Computed properties of Ag2CdTiO4 (P-3m1)

Ag2CdTiO4 was modelled from Ag2HgTiO4 (P-3m1; itself made from AgInO2 by substitution) by replacing Hg by Cd.

We optimised the atoms and lattice with plane-wave PBEsol in VASP, keeping the symmetry. For comparison we relaxed it with the machine-learned potential MACE-MPA-0.

Computing times, on virtual CPUs of a shared server
Method | k-points | One run
PBEsol (VASP) | 14×14×3 | 2.5 min on 4 CPUs
r2SCAN (VASP) | 14×14×3 | 13 min on 2 CPUs
MACE-MPA-0 | n/a | under 1 s on 1 CPU
One run is the wall time to compute the 8-atom cell from scratch, at fixed geometry with those k-points, plus any analysis of its bands, orbitals and charges, which differs between methods.

The density of states is a broadened average over interpolated bands, and can be 20% or more from the value at the Fermi level itself.

data_Ag2CdTiO4
_symmetry_space_group_name_H-M 'P-3m1'
_symmetry_Int_Tables_number 164
_cell_length_a 3.134
_cell_length_b 3.134
_cell_length_c 12.639
_cell_angle_alpha 90
_cell_angle_beta 90
_cell_angle_gamma 120
loop_
_atom_site_label
_atom_site_fract_x
_atom_site_fract_y
_atom_site_fract_z
O1 0.3333 0.6667 0.4261
O2 0.3333 0.6667 0.102
Ti1 0 0 0.5
Ag1 0.3333 0.6667 0.2586
Cd1 0 0 0

At 0 K, MACE-MPA-0 finds almost no stiffness against one strain.

Property | PBEsol | MACE-MPA-0
Formation energy (eV/atom) | −1.215 | −1.298
Volume per atom (Å³) | 13.44 | 13.99
Density of states at E_F (states/eV per atom) | 0.87 | n/a

It has no band gap in PBEsol, and the states at the Fermi level are mainly Ti d and O p.